Computed properties of SnGeSc2S5 (R3m)

This crystal was derived from SnGeSb2Te5 (R3m; itself made from Ge2Bi2Te5 by substitution) by replacing Te by S, then replacing Sb by Sc.

Structure relaxed by rVV10 in our DFT code. Relaxed separately: r2SCAN+rVV10 (our DFT code) and vdW-DF3-opt1 (Quantum ESPRESSO).

Computing times, on virtual CPUs of a shared AMD EPYC server
Method | k-points | One run
rVV10 (our DFT code) | 9×9×9 | 73 s on 1 CPU
vdW-DF3-opt1 (Quantum ESPRESSO) | 9×9×9 | not given
r2SCAN+rVV10 (our DFT code) | 9×9×9 | 87 s on 1 CPU
One run is the wall time to compute the 9-atom cell from scratch, at fixed geometry with those k-points, plus any analysis of its bands, orbitals and charges, which differs between methods.

The formation energy's elemental references include the S8 molecule. vdW-DF3-opt1 is a nonlocal van der Waals functional of the third generation, whose exchange and kernel were fitted together to molecular dimers. vdW-DF3-opt1 typically makes a semiconductor's gap 1.2 eV too narrow. The density of states is a broadened average over interpolated bands, and can be 20% or more from the value at the Fermi level itself. The geometry comes from the rVV10 functional, which tends to make lattice constants too large, by up to about 3%.

Band gap (eV): rVV10 gives 0.00, r2SCAN+rVV10 gives 0.21, vdW-DF3-opt1 gives 0.00
Formation energy (eV/atom): rVV10 gives −1.309, r2SCAN+rVV10 gives −1.382, vdW-DF3-opt1 gives −1.322
Volume per atom (Å³): rVV10 gives 23.18, r2SCAN+rVV10 gives 23.24, vdW-DF3-opt1 gives 21.60
Bulk modulus (GPa): rVV10 gives 31, r2SCAN+rVV10 gives 29
Density of states at E_F (states/eV per atom): rVV10 gives 0.19, vdW-DF3-opt1 gives 0.20
Shear modulus (GPa): rVV10 gives 18, r2SCAN+rVV10 gives 17

It has no band gap in rVV10, and the states at the Fermi level are mainly Sc d and S p.

At 0 K, rVV10 finds no imaginary vibration at the zone centre.

Trigonal, R3m (No. 160, hexagonal axes), with a = 3.756 Å, c = 51.224 Å
Ge 3a (0, 0, 0.4969)
Sn 3a (0, 0, 0.0818)
Sc 3a (0, 0, 0.9069), 3a (0, 0, 0.3063)
S 3a (0, 0, 0.6056), 3a (0, 0, 0.8051), 3a (0, 0, 0.2149), 3a (0, 0, 0.9964), 3a (0, 0, 0.3862)